Relaxed structures: Ag3In

Films of Ag3In with (100) faces were cut to different thicknesses. Each has the bulk's composition, and bare surfaces. Indices refer to the conventional cell of the ordered crystal (C2/m). On the cubic axes of the simpler crystal in which Ag and In aren't told apart, (100) is of the type {111}. The in-plane lattice was held at the bulk's, and all atoms relaxed.

Ag3In (C2/m), relaxed in PBE (VASP):
{"group": "C2/m", "cell": {"a": 12.632, "b": 3.143, "c": 10.039, "beta": 128.75}, "sites": [["Ag", "4i", 0.1187, 0, 0.6807], ["Ag", "4i", 0.1274, 0.5, 0.4401], ["Ag", "4i", 0.1416, 0, 0.2025], ["In", "4i", 0.1098, 0.5, 0.9285]]}

The (100) surface of Ag3In (C2/m), 5.0 Å film, relaxed in PBE (VASP):
8
Lattice="10.0394 0 0 0 3.1434 0 0 0 15.9103" pbc="T T F"
In 1.604 1.572 6.421
Ag 9.113 0 6.717
Ag 6.61 1.572 6.816
Ag 4.096 0 6.858
Ag 7.445 0 9.095
Ag 9.959 1.572 9.052
Ag 4.942 1.572 9.193
In 2.411 0 9.49

The (100) surface of Ag3In (C2/m), 10.1 Å film, relaxed in PBE (VASP):
16
Lattice="10.0394 0 0 0 3.1434 0 0 0 20.951" pbc="T T F"
In 1.666 1.572 6.389
Ag 4.204 0 6.849
Ag 9.215 0 6.935
Ag 6.723 1.572 6.937
Ag 4.93 1.572 9.195
In 2.379 0 9.303
Ag 7.455 0 9.257
Ag 9.922 1.572 9.291
In 5.651 0 11.648
Ag 0.575 0 11.694
Ag 8.147 1.572 11.66
Ag 3.1 1.572 11.756
Ag 8.855 0 14.016
Ag 1.308 1.572 14.014
Ag 3.827 0 14.102
In 6.365 1.572 14.562

The (100) surface of Ag3In (C2/m), 15.1 Å film, relaxed in PBE (VASP):
24
Lattice="10.0394 0 0 0 3.1434 0 0 0 25.9918" pbc="T T F"
In 1.798 1.572 6.451
Ag 4.328 0 6.795
Ag 6.862 1.572 6.937
Ag 9.342 0 6.973
Ag 5.013 1.572 9.131
Ag 7.552 0 9.295
In 2.487 0 9.386
Ag 10.014 1.572 9.353
In 5.617 0 11.598
Ag 8.211 1.572 11.707
Ag 0.65 0 11.786
Ag 3.12 1.572 11.908
Ag 8.925 0 14.083
Ag 1.356 1.572 14.205
Ag 3.835 0 14.284
In 6.428 1.572 14.394
Ag 2.032 0 16.639
In 9.558 1.572 16.605
Ag 4.493 1.572 16.697
Ag 7.032 0 16.86
Ag 2.703 1.572 19.019
Ag 5.183 0 19.055
Ag 7.717 1.572 19.197
In 0.208 0 19.54
